Relaxed structures: AlPO4

Biaxial strain was applied to AlPO4 in the (001) plane. Positive strain is tensile. The atoms and the rest of the lattice relaxed, so that the only stress is the imposed one.

AlPO4 (I-4), relaxed in LDA (VASP):
{"group": "I-4", "cell": {"a": 4.995, "c": 7.369}, "sites": [["Al", "2a", 0, 0, 0], ["O", "8g", 0.0988, 0.269, 0.8679], ["P", "2d", 0, 0.5, 0.75]]}

AlPO4 (I-4), relaxed in MS-PBEl (VASP):
{"group": "I-4", "cell": {"a": 5.113, "c": 7.452}, "sites": [["Al", "2a", 0, 0, 0], ["O", "8g", 0.0831, 0.2687, 0.8673], ["P", "2d", 0, 0.5, 0.75]]}

AlPO4 (I-4), relaxed in r2SCAN+rVV10 (VASP):
{"group": "I-4", "cell": {"a": 4.922, "c": 7.37}, "sites": [["Al", "2a", 0, 0, 0], ["O", "8g", 0.1103, 0.2703, 0.8676], ["P", "2d", 0, 0.5, 0.75]]}

AlPO4 (I-4), relaxed in B1WC (VASP):
{"group": "I-4", "cell": {"a": 5.083, "c": 7.398}, "sites": [["Al", "2a", 0, 0, 0], ["O", "8g", 0.081, 0.2685, 0.8674], ["P", "2d", 0, 0.5, 0.75]]}

AlPO4 (I-4), -1% biaxial strain in the (001) plane, relaxed in HSE06 (VASP):
{"group": "I-4", "cell": {"a": 5.037, "c": 7.44}, "sites": [["Al", "2a", 0, 0, 0], ["O", "8g", 0.0875, 0.2687, 0.8669], ["P", "2d", 0, 0.5, 0.75]]}

AlPO4 (I-4), -1% biaxial strain in the (001) plane, relaxed in LDA (VASP):
{"group": "I-4", "cell": {"a": 4.944, "c": 7.399}, "sites": [["Al", "2a", 0, 0, 0], ["O", "8g", 0.105, 0.269, 0.8676], ["P", "2d", 0, 0.5, 0.75]]}

AlPO4 (I-4), -1% biaxial strain in the (001) plane, relaxed in MS-PBEl (VASP):
{"group": "I-4", "cell": {"a": 5.061, "c": 7.487}, "sites": [["Al", "2a", 0, 0, 0], ["O", "8g", 0.0897, 0.2686, 0.867], ["P", "2d", 0, 0.5, 0.75]]}

AlPO4 (I-4), -1% biaxial strain in the (001) plane, relaxed in r2SCAN+rVV10 (VASP):
{"group": "I-4", "cell": {"a": 4.873, "c": 7.403}, "sites": [["Al", "2a", 0, 0, 0], ["O", "8g", 0.1156, 0.2703, 0.8673], ["P", "2d", 0, 0.5, 0.75]]}

AlPO4 (I-4), -1% biaxial strain in the (001) plane, relaxed in B1WC (VASP):
{"group": "I-4", "cell": {"a": 5.032, "c": 7.429}, "sites": [["Al", "2a", 0, 0, 0], ["O", "8g", 0.0879, 0.2684, 0.8671], ["P", "2d", 0, 0.5, 0.75]]}

AlPO4 (I-4), -2% biaxial strain in the (001) plane, relaxed in HSE06 (VASP):
{"group": "I-4", "cell": {"a": 4.986, "c": 7.471}, "sites": [["Al", "2a", 0, 0, 0], ["O", "8g", 0.0941, 0.2687, 0.8665], ["P", "2d", 0, 0.5, 0.75]]}

AlPO4 (I-4), -2% biaxial strain in the (001) plane, relaxed in LDA (VASP):
{"group": "I-4", "cell": {"a": 4.894, "c": 7.432}, "sites": [["Al", "2a", 0, 0, 0], ["O", "8g", 0.1107, 0.269, 0.8673], ["P", "2d", 0, 0.5, 0.75]]}

AlPO4 (I-4), -2% biaxial strain in the (001) plane, relaxed in MS-PBEl (VASP):
{"group": "I-4", "cell": {"a": 5.01, "c": 7.518}, "sites": [["Al", "2a", 0, 0, 0], ["O", "8g", 0.0962, 0.2686, 0.8667], ["P", "2d", 0, 0.5, 0.75]]}

AlPO4 (I-4), -2% biaxial strain in the (001) plane, relaxed in r2SCAN+rVV10 (VASP):
{"group": "I-4", "cell": {"a": 4.823, "c": 7.44}, "sites": [["Al", "2a", 0, 0, 0], ["O", "8g", 0.1208, 0.2702, 0.867], ["P", "2d", 0, 0.5, 0.75]]}

AlPO4 (I-4), -2% biaxial strain in the (001) plane, relaxed in B1WC (VASP):
{"group": "I-4", "cell": {"a": 4.981, "c": 7.457}, "sites": [["Al", "2a", 0, 0, 0], ["O", "8g", 0.0946, 0.2684, 0.8668], ["P", "2d", 0, 0.5, 0.75]]}

AlPO4 (I-4), -3% biaxial strain in the (001) plane, relaxed in HSE06 (VASP):
{"group": "I-4", "cell": {"a": 4.935, "c": 7.505}, "sites": [["Al", "2a", 0, 0, 0], ["O", "8g", 0.1001, 0.2686, 0.8662], ["P", "2d", 0, 0.5, 0.75]]}

AlPO4 (I-4), -3% biaxial strain in the (001) plane, relaxed in PBEsol (Quantum ESPRESSO):
{"group": "I-4", "cell": {"a": 4.878, "c": 7.516}, "sites": [["Al", "2a", 0, 0, 0], ["O", "8g", 0.117, 0.2693, 0.8667], ["P", "2d", 0, 0.5, 0.75]]}

AlPO4 (I-4), -3% biaxial strain in the (001) plane, relaxed in r2SCAN (VASP):
{"group": "I-4", "cell": {"a": 4.857, "c": 7.493}, "sites": [["Al", "2a", 0, 0, 0], ["O", "8g", 0.1136, 0.2693, 0.8666], ["P", "2d", 0, 0.5, 0.75]]}

AlPO4 (I-4), -3% biaxial strain in the (001) plane, relaxed in LDA (VASP):
{"group": "I-4", "cell": {"a": 4.845, "c": 7.465}, "sites": [["Al", "2a", 0, 0, 0], ["O", "8g", 0.1163, 0.2689, 0.8669], ["P", "2d", 0, 0.5, 0.75]]}

AlPO4 (I-4), -3% biaxial strain in the (001) plane, relaxed in MS-PBEl (VASP):
{"group": "I-4", "cell": {"a": 4.959, "c": 7.554}, "sites": [["Al", "2a", 0, 0, 0], ["O", "8g", 0.102, 0.2685, 0.8663], ["P", "2d", 0, 0.5, 0.75]]}

AlPO4 (I-4), -3% biaxial strain in the (001) plane, relaxed in r2SCAN+rVV10 (VASP):
{"group": "I-4", "cell": {"a": 4.774, "c": 7.479}, "sites": [["Al", "2a", 0, 0, 0], ["O", "8g", 0.1258, 0.2701, 0.8667], ["P", "2d", 0, 0.5, 0.75]]}

AlPO4 (I-4), -3% biaxial strain in the (001) plane, relaxed in B1WC (VASP):
{"group": "I-4", "cell": {"a": 4.93, "c": 7.488}, "sites": [["Al", "2a", 0, 0, 0], ["O", "8g", 0.1009, 0.2684, 0.8665], ["P", "2d", 0, 0.5, 0.75]]}

AlPO4 (I-4), -3% biaxial strain in the (001) plane, other dimensions held, relaxed in HSE06 (VASP):
{"group": "I-4", "cell": {"a": 4.935, "c": 7.407}, "sites": [["Al", "2a", 0, 0, 0], ["O", "8g", 0.1043, 0.2697, 0.867], ["P", "2d", 0, 0.5, 0.75]]}

AlPO4 (I-4), -3% biaxial strain in the (001) plane, other dimensions held, relaxed in PBEsol (Quantum ESPRESSO):
{"group": "I-4", "cell": {"a": 4.878, "c": 7.412}, "sites": [["Al", "2a", 0, 0, 0], ["O", "8g", 0.1208, 0.2704, 0.8676], ["P", "2d", 0, 0.5, 0.75]]}

AlPO4 (I-4), -3% biaxial strain in the (001) plane, other dimensions held, relaxed in r2SCAN (VASP):
{"group": "I-4", "cell": {"a": 4.857, "c": 7.386}, "sites": [["Al", "2a", 0, 0, 0], ["O", "8g", 0.1176, 0.2705, 0.8674], ["P", "2d", 0, 0.5, 0.75]]}

AlPO4 (I-4), -3% biaxial strain in the (001) plane, other dimensions held, relaxed in LDA (VASP):
{"group": "I-4", "cell": {"a": 4.845, "c": 7.37}, "sites": [["Al", "2a", 0, 0, 0], ["O", "8g", 0.1199, 0.27, 0.8677], ["P", "2d", 0, 0.5, 0.75]]}

AlPO4 (I-4), -3% biaxial strain in the (001) plane, other dimensions held, relaxed in MS-PBEl (VASP):
{"group": "I-4", "cell": {"a": 4.959, "c": 7.452}, "sites": [["Al", "2a", 0, 0, 0], ["O", "8g", 0.1062, 0.2695, 0.8671], ["P", "2d", 0, 0.5, 0.75]]}

AlPO4 (I-4), -3% biaxial strain in the (001) plane, other dimensions held, relaxed in r2SCAN+rVV10 (VASP):
{"group": "I-4", "cell": {"a": 4.774, "c": 7.369}, "sites": [["Al", "2a", 0, 0, 0], ["O", "8g", 0.1296, 0.2713, 0.8675], ["P", "2d", 0, 0.5, 0.75]]}

AlPO4 (I-4), -3% biaxial strain in the (001) plane, other dimensions held, relaxed in B1WC (VASP):
{"group": "I-4", "cell": {"a": 4.93, "c": 7.398}, "sites": [["Al", "2a", 0, 0, 0], ["O", "8g", 0.1046, 0.2693, 0.8672], ["P", "2d", 0, 0.5, 0.75]]}
